KAgGeO3 (C2/c)

KAgGeO3 was built from KAgSiO3 (C2/c; itself made from KNaTiO3 by substitution) by replacing Si by Ge.

The geometry is from PBEsol (our DFT code, 420 eV cutoff) under symmetry constraints. Single-point runs followed with the hybrid PBE0@PBE (GPAW). Values from the machine-learned potential SevenNet-l3i5 follow a separate relaxation.

Computing times, on virtual CPUs of a shared Intel Xeon (Granite Rapids) server
Method | k-points | One run
PBEsol (our DFT code) | 5×5×5 | 79 s on 1 CPU
PBE0@PBE (GPAW) | 3×3×3 | not given
SevenNet-l3i5 | n/a | under 1 s on 1 CPU
One run is the wall time to compute the 12-atom cell from scratch, at fixed geometry with those k-points, plus any analysis of its bands, orbitals and charges, which differs between methods.

data_KAgGeO3
_symmetry_space_group_name_H-M 'C2/c'
_symmetry_Int_Tables_number 15
_cell_length_a 6.174
_cell_length_b 11.248
_cell_length_c 5.296
_cell_angle_alpha 90
_cell_angle_beta 95.75
_cell_angle_gamma 90
loop_
_atom_site_label
_atom_site_fract_x
_atom_site_fract_y
_atom_site_fract_z
O1 0.1801 0.0354 0.0825
O2 0 0.2107 0.75
Ge1 0 0.0576 0.75
K1 0 0.252 0.25
Ag1 0 0.5562 0.25

K has 6 O at 2.69 to 3.12 Å; Ge has 5 O at 1.72 to 2.00 Å.

Band gap (eV): PBEsol gives 0.87, PBE0@PBE gives 2.97
Formation energy (eV/atom): PBEsol gives −1.307, SevenNet-l3i5 gives −1.296
Volume per atom (Å³): PBEsol gives 15.25, SevenNet-l3i5 gives 16.86
Harmonic-mean electron mass (m_e): PBEsol gives 0.361
Harmonic-mean hole mass (m_e): PBEsol gives 1.03

In PBEsol the gap is indirect; the valence edge is mainly Ag d and O p. Local-orbital PBEsol+D3 in the program SIESTA has no result, as it relaxes the crystal to another structure.

At 0 K, PBEsol finds it unstable, with imaginary vibration at the zone centre (down to 37i cm⁻¹).